Relaxed structures: La5CS4

Films of La5CS4 with (110) faces were cut to different thicknesses. Each has the bulk's composition, and bare surfaces. Indices refer to the conventional cell of the ordered crystal (I4/m). On the cubic axes of the simpler crystal in which C and S aren't told apart, (110) is of the type {210}. The in-plane lattice was held at the bulk's, and all atoms relaxed.

La5CS4 (I4/m), relaxed in PBEsol:
{"group": "I4/m", "cell": {"a": 9.085, "c": 5.768}, "sites": [["C", "2b", 0, 0, 0.5], ["La", "2a", 0, 0, 0], ["La", "8h", 0.0934, 0.7209, 0.5], ["S", "8h", 0.0948, 0.6981, 0]]}

The (110) surface of La5CS4 (I4/m), 6.4 Å film, relaxed in r2SCAN:
10
Lattice="5.8528 0 0 -2.9264 6.515 0 0 0 18.1034" pbc="T T F"
S 2.926 1.371 6.458
La 0 1.204 6.819
S 0 3.896 7.664
La 2.926 3.976 7.891
C 0 0 9.052
La 2.926 0 9.052
La 0 2.539 10.213
S 2.926 2.619 10.439
La 2.926 5.311 11.284
S 0 5.144 11.646

The (110) surface of La5CS4 (I4/m), 6.4 Å film, relaxed in PBEsol:
10
Lattice="5.7678 0 0 -2.8839 6.4242 0 0 0 18.1034" pbc="T T F"
S 2.884 1.355 6.486
La 0 1.197 6.833
S 0 3.846 7.682
La 2.884 3.922 7.904
C 0 0 9.052
La 2.884 0 9.052
La 0 2.503 10.2
S 2.884 2.578 10.422
La 2.884 5.227 11.271
S 0 5.069 11.617

The (110) surface of La5CS4 (I4/m), 12.9 Å film, relaxed in r2SCAN:
20
Lattice="5.8528 0 0 -2.9264 6.515 0 0 0 24.5304" pbc="T T F"
S 2.926 1.454 6.448
La 0 1.254 6.754
S 0 3.92 7.67
La 2.926 4.06 7.937
C 0 0.037 8.83
La 2.926 0.012 8.993
La 0 2.445 10.282
S 2.926 2.594 10.366
La 2.926 5.302 11.499
S 0 5.177 11.568
La 2.926 1.213 13.032
S 0 1.338 12.962
S 2.926 3.921 14.164
La 0 4.07 14.248
La 2.926 6.503 15.538
C 0 6.478 15.701
La 2.926 2.455 16.593
S 0 2.595 16.86
La 0 5.261 17.777
S 2.926 5.061 18.082

The (110) surface of La5CS4 (I4/m), 12.9 Å film, relaxed in PBEsol:
20
Lattice="5.7678 0 0 -2.8839 6.4242 0 0 0 24.5304" pbc="T T F"
S 2.884 1.435 6.522
La 0 1.245 6.807
S 0 3.868 7.725
La 2.884 3.995 7.989
C 0 0.04 8.879
La 2.884 0.012 9.041
La 0 2.423 10.312
S 2.884 2.557 10.393
La 2.884 5.221 11.517
S 0 5.105 11.579
La 2.884 1.204 13.013
S 0 1.319 12.952
S 2.884 3.867 14.138
La 0 4.002 14.218
La 2.884 6.412 15.489
C 0 6.384 15.652
La 2.884 2.429 16.541
S 0 2.556 16.806
La 0 5.179 17.724
S 2.884 4.99 18.009

The (110) surface of La5CS4 (I4/m), 19.3 Å film, relaxed in r2SCAN:
30
Lattice="5.8528 0 0 -2.9264 6.515 0 0 0 30.9574" pbc="T T F"
S 2.926 1.438 6.405
La 0 1.242 6.719
S 0 3.915 7.618
La 2.926 4.048 7.882
C 0 0.03 8.818
La 2.926 0.002 8.95
La 0 2.448 10.226
S 2.926 2.588 10.331
La 2.926 5.305 11.426
S 0 5.182 11.551
S 0 1.345 12.914
La 2.926 1.203 13.061
S 2.926 3.922 14.146
La 0 4.117 14.265
La 0 0 15.479
C 2.926 0 15.479
La 2.926 2.398 16.692
S 0 2.593 16.812
La 0 5.312 17.896
S 2.926 5.17 18.043
S 2.926 1.333 19.406
La 0 1.21 19.531
S 0 3.927 20.627
La 2.926 4.067 20.731
La 0 6.513 22.007
C 2.926 6.485 22.139
La 0 2.467 23.075
S 2.926 2.6 23.339
La 2.926 5.273 24.238
S 0 5.077 24.553

The (110) surface of La5CS4 (I4/m), 19.3 Å film, relaxed in PBEsol:
30
Lattice="5.7678 0 0 -2.8839 6.4242 0 0 0 30.9574" pbc="T T F"
S 2.884 1.418 6.522
La 0 1.232 6.815
S 0 3.862 7.716
La 2.884 3.984 7.978
C 0 0.032 8.908
La 2.884 0.001 9.043
La 0 2.425 10.301
S 2.884 2.552 10.401
La 2.884 5.224 11.495
S 0 5.105 11.604
S 0 1.327 12.95
La 2.884 1.193 13.076
S 2.884 3.867 14.161
La 0 4.038 14.274
La 0 0 15.479
C 2.884 0 15.479
La 2.884 2.386 16.684
S 0 2.557 16.797
La 0 5.231 17.881
S 2.884 5.097 18.008
S 2.884 1.319 19.353
La 0 1.2 19.463
S 0 3.873 20.557
La 2.884 4 20.657
La 0 6.423 21.914
C 2.884 6.392 22.05
La 0 2.44 22.979
S 2.884 2.562 23.241
La 2.884 5.192 24.142
S 0 5.006 24.435
